Relaxed structures: HfZr3STe7

Hydrostatic pressure was applied to HfZr3STe7. The atoms and the lattice relaxed at each pressure.

HfZr3STe7 (P3m1), relaxed in rev-vdW-DF2 (VASP):
{"group": "P3m1", "cell": {"a": 3.895, "c": 26.366}, "sites": [["Hf", "1b", "1/3", "2/3", 0.9968], ["S", "1a", 0, 0, 0.6906], ["Te", "1a", 0, 0, 0.1819], ["Te", "1a", 0, 0, 0.4363], ["Te", "1a", 0, 0, 0.9288], ["Te", "1c", "2/3", "1/3", 0.065], ["Te", "1c", "2/3", "1/3", 0.3206], ["Te", "1c", "2/3", "1/3", 0.575], ["Te", "1c", "2/3", "1/3", 0.8099], ["Zr", "1b", "1/3", "2/3", 0.2512], ["Zr", "1b", "1/3", "2/3", 0.5056], ["Zr", "1b", "1/3", "2/3", 0.7383]]}

HfZr3STe7 (P3m1), at 1.5 GPa, relaxed in r2SCAN+D3(BJ) (VASP):
{"group": "P3m1", "cell": {"a": 3.896, "c": 25.862}, "sites": [["Hf", "1b", "1/3", "2/3", 0.9963], ["S", "1a", 0, 0, 0.6899], ["Te", "1a", 0, 0, 0.1819], ["Te", "1a", 0, 0, 0.437], ["Te", "1a", 0, 0, 0.9282], ["Te", "1c", "2/3", "1/3", 0.0644], ["Te", "1c", "2/3", "1/3", 0.321], ["Te", "1c", "2/3", "1/3", 0.576], ["Te", "1c", "2/3", "1/3", 0.8096], ["Zr", "1b", "1/3", "2/3", 0.2514], ["Zr", "1b", "1/3", "2/3", 0.5065], ["Zr", "1b", "1/3", "2/3", 0.7378]]}

HfZr3STe7 (P3m1), at 1.5 GPa, relaxed in rev-vdW-DF2 (VASP):
{"group": "P3m1", "cell": {"a": 3.851, "c": 25.746}, "sites": [["Hf", "1b", "1/3", "2/3", 0.9963], ["S", "1a", 0, 0, 0.6886], ["Te", "1a", 0, 0, 0.1798], ["Te", "1a", 0, 0, 0.4349], ["Te", "1a", 0, 0, 0.9263], ["Te", "1c", "2/3", "1/3", 0.0664], ["Te", "1c", "2/3", "1/3", 0.3224], ["Te", "1c", "2/3", "1/3", 0.5776], ["Te", "1c", "2/3", "1/3", 0.8118], ["Zr", "1b", "1/3", "2/3", 0.2511], ["Zr", "1b", "1/3", "2/3", 0.5064], ["Zr", "1b", "1/3", "2/3", 0.7385]]}

HfZr3STe7 (P3m1), at 3 GPa, relaxed in r2SCAN+D3(BJ) (VASP):
{"group": "P3m1", "cell": {"a": 3.859, "c": 25.378}, "sites": [["Hf", "1b", "1/3", "2/3", 0.9962], ["S", "1a", 0, 0, 0.6887], ["Te", "1a", 0, 0, 0.1801], ["Te", "1a", 0, 0, 0.4355], ["Te", "1a", 0, 0, 0.9266], ["Te", "1c", "2/3", "1/3", 0.0658], ["Te", "1c", "2/3", "1/3", 0.3223], ["Te", "1c", "2/3", "1/3", 0.5776], ["Te", "1c", "2/3", "1/3", 0.8113], ["Zr", "1b", "1/3", "2/3", 0.2512], ["Zr", "1b", "1/3", "2/3", 0.5066], ["Zr", "1b", "1/3", "2/3", 0.7381]]}

HfZr3STe7 (P3m1), at 3 GPa, relaxed in rev-vdW-DF2 (VASP):
{"group": "P3m1", "cell": {"a": 3.811, "c": 25.417}, "sites": [["Hf", "1b", "1/3", "2/3", 0.9961], ["S", "1a", 0, 0, 0.6871], ["Te", "1a", 0, 0, 0.1785], ["Te", "1a", 0, 0, 0.434], ["Te", "1a", 0, 0, 0.9249], ["Te", "1c", "2/3", "1/3", 0.0675], ["Te", "1c", "2/3", "1/3", 0.3236], ["Te", "1c", "2/3", "1/3", 0.5791], ["Te", "1c", "2/3", "1/3", 0.8129], ["Zr", "1b", "1/3", "2/3", 0.2511], ["Zr", "1b", "1/3", "2/3", 0.5067], ["Zr", "1b", "1/3", "2/3", 0.7385]]}

HfZr3STe7 (P3m1), at 4.5 GPa, relaxed in r2SCAN+D3(BJ) (VASP):
{"group": "P3m1", "cell": {"a": 3.823, "c": 25.079}, "sites": [["Hf", "1b", "1/3", "2/3", 0.996], ["S", "1a", 0, 0, 0.6876], ["Te", "1a", 0, 0, 0.1789], ["Te", "1a", 0, 0, 0.4344], ["Te", "1a", 0, 0, 0.9254], ["Te", "1c", "2/3", "1/3", 0.0668], ["Te", "1c", "2/3", "1/3", 0.3233], ["Te", "1c", "2/3", "1/3", 0.5788], ["Te", "1c", "2/3", "1/3", 0.8125], ["Zr", "1b", "1/3", "2/3", 0.2511], ["Zr", "1b", "1/3", "2/3", 0.5068], ["Zr", "1b", "1/3", "2/3", 0.7383]]}

HfZr3STe7 (P3m1), at 4.5 GPa, relaxed in rev-vdW-DF2 (VASP):
{"group": "P3m1", "cell": {"a": 3.775, "c": 25.178}, "sites": [["Hf", "1b", "1/3", "2/3", 0.9959], ["S", "1a", 0, 0, 0.6859], ["Te", "1a", 0, 0, 0.1776], ["Te", "1a", 0, 0, 0.4333], ["Te", "1a", 0, 0, 0.9238], ["Te", "1c", "2/3", "1/3", 0.0683], ["Te", "1c", "2/3", "1/3", 0.3245], ["Te", "1c", "2/3", "1/3", 0.5803], ["Te", "1c", "2/3", "1/3", 0.8138], ["Zr", "1b", "1/3", "2/3", 0.2511], ["Zr", "1b", "1/3", "2/3", 0.507], ["Zr", "1b", "1/3", "2/3", 0.7385]]}

HfZr3STe7 (P3m1), at 6 GPa, relaxed in r2SCAN+D3(BJ) (VASP):
{"group": "P3m1", "cell": {"a": 3.789, "c": 24.869}, "sites": [["Hf", "1b", "1/3", "2/3", 0.9959], ["S", "1a", 0, 0, 0.6867], ["Te", "1a", 0, 0, 0.178], ["Te", "1a", 0, 0, 0.4336], ["Te", "1a", 0, 0, 0.9245], ["Te", "1c", "2/3", "1/3", 0.0676], ["Te", "1c", "2/3", "1/3", 0.3242], ["Te", "1c", "2/3", "1/3", 0.5798], ["Te", "1c", "2/3", "1/3", 0.8134], ["Zr", "1b", "1/3", "2/3", 0.2511], ["Zr", "1b", "1/3", "2/3", 0.5069], ["Zr", "1b", "1/3", "2/3", 0.7385]]}

HfZr3STe7 (P3m1), at 6 GPa, relaxed in rev-vdW-DF2 (VASP):
{"group": "P3m1", "cell": {"a": 3.742, "c": 24.999}, "sites": [["Hf", "1b", "1/3", "2/3", 0.9958], ["S", "1a", 0, 0, 0.685], ["Te", "1a", 0, 0, 0.1769], ["Te", "1a", 0, 0, 0.4327], ["Te", "1a", 0, 0, 0.923], ["Te", "1c", "2/3", "1/3", 0.0689], ["Te", "1c", "2/3", "1/3", 0.3253], ["Te", "1c", "2/3", "1/3", 0.5812], ["Te", "1c", "2/3", "1/3", 0.8144], ["Zr", "1b", "1/3", "2/3", 0.2512], ["Zr", "1b", "1/3", "2/3", 0.5072], ["Zr", "1b", "1/3", "2/3", 0.7385]]}
